Crystal record: LaTaNbPt2 (I-4m2)

This crystal was modelled from LaTaNbIr2 (I-4m2) by replacing Ir by Pt.

Our DFT code relaxed the cell in r2SCAN, with our DFT code's soft PAW datasets, plane waves to 500 eV, Gaussian smearing of 0.1 eV. That geometry also served for LDA (GPAW). A copy was also relaxed with the hybrid HSE06 (our DFT code) and PBEsol (our DFT code).

Computing times, on virtual CPUs of a shared AMD EPYC server
Method | k-points | One run
r2SCAN (our DFT code) | 9×9×9 | 63 s on 1 CPU
r2SCAN (GPAW) | 9×9×9 | not given
PBEsol (our DFT code) | 9×9×9 | 27 s on 1 CPU
LDA (GPAW) | 9×9×9 | not given
SCAN (VASP) | 9×9×9 | not given
M11-L (VASP) | 9×9×9 | not given
HSE06 (our DFT code) | 7×7×7 | 63 s on 4 CPUs
PBEsol+DMFT (w2dynamics) | 10×10×10 | not given
One run is the wall time to compute the 5-atom cell from scratch, at fixed geometry with those k-points, plus any analysis of its bands, orbitals and charges, which differs between methods. DMFT's k-points and times are for primitive cells, which can have fewer atoms, and one run covers its bands and all the iterations of its loop.

A machine-learned potential finds that this structure, once disturbed, distorts and gains at least 18 meV per atom. HSE06 tends to make a metal's bands too wide and its moments too large, so a GGA is often nearer to measurement. The density of states is a broadened average over interpolated bands, and can be 20% or more from the value at the Fermi level itself.

The crystal is tetragonal (I-4m2). Its primitive cell in extended XYZ format, in Å:
5
Lattice="-4.2957 0 0 0 4.2957 0 2.1478 -2.1478 -5.8276" pbc="T T T"
Nb -2.148 0 -2.914
La 0 0 0
Ta 0 2.148 -2.914
Pt -2.148 2.148 -1.335
Pt 0 0 -4.493

Property | Method and value
Formation energy (eV/atom) | r2SCAN gives −0.520, HSE06 gives −0.525, PBEsol gives −0.434
Volume per atom (Å³) | r2SCAN gives 21.51, HSE06 gives 21.40, PBEsol gives 20.80
Density of states at E_F (states/eV per atom) | r2SCAN gives 1.22, HSE06 gives 0.92, PBEsol gives 1.34, LDA gives 1.33
Highest phonon at Γ (cm⁻¹) | PBEsol gives 174

It has no band gap in r2SCAN. It has none in HSE06 either. Local-orbital optB88-vdW in the program SIESTA has no result, as it relaxes the crystal to another structure. The machine-learned potential PET-OMAD-S has no result, as it relaxes the crystal to another structure. Dynamical mean-field theory (PBEsol+DMFT in w2dynamics; U = 3 eV and J = 0.48 eV on Nb d; no 4f states) describes the paramagnet at 600 K. Such results depend on U and J. The paramagnet is a Fermi liquid. It has a mass enhancement of 1.1 and no large unscreened d moment.

At 0 K, PBEsol finds it unstable against strain.